Relaxed structures: TiNbCN

In TiNbCN, one Ti atom in 7 was replaced by Mn, Zr or Mo. All runs used one cell of 28 atoms, in which the atoms and the lattice relaxed.

TiNbCN (R3m), relaxed in r2SCAN (VASP):
{"group": "R3m", "cell": {"a": 3.09, "c": 15.319}, "sites": [["C", "3a", 0, 0, 0.254], ["N", "3a", 0, 0, 0.7464], ["Nb", "3a", 0, 0, 0.5028], ["Ti", "3a", 0, 0, 0.9968]]}

Mn substituting for Ti in TiNbCN (R3m), 1 in 7, spin-polarized, relaxed in PBE (VASP):
{"group": "R3", "cell": {"a": 8.164, "c": 15.199}, "sites": [["C", "3a", 0, 0, 0.2537], ["C", "9b", 0.0483, 0.2383, 0.9207], ["C", "9b", 0.1434, 0.7144, 0.2536], ["Mn", "3a", 0, 0, 0.9782], ["N", "3a", 0, 0, 0.7483], ["N", "9b", 0.0489, 0.2388, 0.4152], ["N", "9b", 0.1418, 0.7117, 0.7493], ["Nb", "3a", 0, 0, 0.5032], ["Nb", "9b", 0.0493, 0.2361, 0.1682], ["Nb", "9b", 0.145, 0.7153, 0.5036], ["Ti", "9b", 0.0493, 0.2394, 0.6647], ["Ti", "9b", 0.143, 0.7136, 0.997]]}

Zr substituting for Ti in TiNbCN (R3m), 1 in 7, relaxed in PBE (VASP):
{"group": "R3", "cell": {"a": 8.218, "c": 15.36}, "sites": [["C", "3a", 0, 0, 0.7474], ["C", "9b", 0.0466, 0.8089, 0.4136], ["C", "9b", 0.1387, 0.4227, 0.749], ["N", "3a", 0, 0, 0.2521], ["N", "9b", 0.051, 0.8041, 0.9172], ["N", "9b", 0.1424, 0.429, 0.2523], ["Nb", "3a", 0, 0, 0.4977], ["Nb", "9b", 0.048, 0.8073, 0.1648], ["Nb", "9b", 0.1437, 0.4269, 0.4964], ["Ti", "9b", 0.0456, 0.8116, 0.6704], ["Ti", "9b", 0.1436, 0.4326, 0.0042], ["Zr", "3a", 0, 0, 0.9989]]}

Mo substituting for Ti in TiNbCN (R3m), 1 in 7, relaxed in PBE (VASP):
{"group": "R3", "cell": {"a": 8.193, "c": 15.223}, "sites": [["C", "3a", 0, 0, 0.7467], ["C", "9b", 0.0469, 0.809, 0.4134], ["C", "9b", 0.1392, 0.4236, 0.7474], ["Mo", "3a", 0, 0, 0.0134], ["N", "3a", 0, 0, 0.2527], ["N", "9b", 0.0456, 0.8082, 0.9183], ["N", "9b", 0.144, 0.4281, 0.2521], ["Nb", "3a", 0, 0, 0.4971], ["Nb", "9b", 0.0484, 0.8114, 0.1634], ["Nb", "9b", 0.1427, 0.4276, 0.4965], ["Ti", "9b", 0.0455, 0.8093, 0.6698], ["Ti", "9b", 0.1443, 0.4298, 0.0025]]}

Mo substituting for Ti in TiNbCN (R3m), 1 in 7, relaxed in r2SCAN (VASP):
{"group": "R3", "cell": {"a": 8.206, "c": 15.275}, "sites": [["C", "3a", 0, 0, 0.746], ["C", "9b", 0.047, 0.809, 0.4125], ["C", "9b", 0.1386, 0.4229, 0.7464], ["Mo", "3a", 0, 0, 0.0146], ["N", "3a", 0, 0, 0.254], ["N", "9b", 0.0455, 0.8081, 0.9195], ["N", "9b", 0.1442, 0.4282, 0.2532], ["Nb", "3a", 0, 0, 0.4967], ["Nb", "9b", 0.048, 0.8119, 0.163], ["Nb", "9b", 0.1426, 0.4273, 0.4963], ["Ti", "9b", 0.0447, 0.8088, 0.6697], ["Ti", "9b", 0.1447, 0.4296, 0.0023]]}
